ScIn2B3N6 (P31m)

ScIn2B3N6 was built from InAlN2 (P3m1; itself made from AlN by substitution) by replacing 33.3% of the In by Sc in an ordered pattern, then replacing Al by B.

VASP relaxed the cell in PBEsol, with PBE PAW potentials (B, N, Sc_sv, In_d), a 520 eV cutoff, Gaussian smearing of 0.02 eV. A copy was also relaxed with the machine-learned potential MACE-MPA-0.

Computing times, on virtual CPUs of a shared server
Method | k-points | One run
PBEsol (VASP) | 6×6×5 | 3.1 min on 1 CPU
MACE-MPA-0 | n/a | under 1 s on 1 CPU
One run is the wall time to compute the 12-atom cell from scratch, at fixed geometry with those k-points, plus any analysis of its bands, orbitals and charges, which differs between methods.

A machine-learned potential finds that this structure, once disturbed, distorts and gains at least 394 meV per atom.

The crystal is trigonal, P31m (No. 157), with a = 5.145 Å, c = 5.247 Å. Its sites are N 1a (0, 0, 0.079), 2b (1/3, 2/3, 0.076), 3c (0, 0.6823, 0.697); B 3c (0, 0.6745, 0.979); Sc 1a (0, 0, 0.490); In 2b (1/3, 2/3, 0.485). Sc has 4 N at 1.96 to 2.15 Å; In has 4 N at 2.08 to 2.14 Å; B has 4 N at 1.48 to 1.81 Å.

Property | Method and value
Band gap (eV) | PBEsol gives 1.61
Formation energy (eV/atom) | PBEsol gives −0.292, MACE-MPA-0 gives −0.220
Volume per atom (Å³) | PBEsol gives 10.02, MACE-MPA-0 gives 10.28
Harmonic-mean electron mass (m_e) | PBEsol gives 0.489

In PBEsol the gap is indirect; the valence edge is mainly N p; the conduction edge is mainly N p and N s.

At 0 K, MACE-MPA-0 finds it unstable, with imaginary vibration at the zone centre (down to 167i cm⁻¹).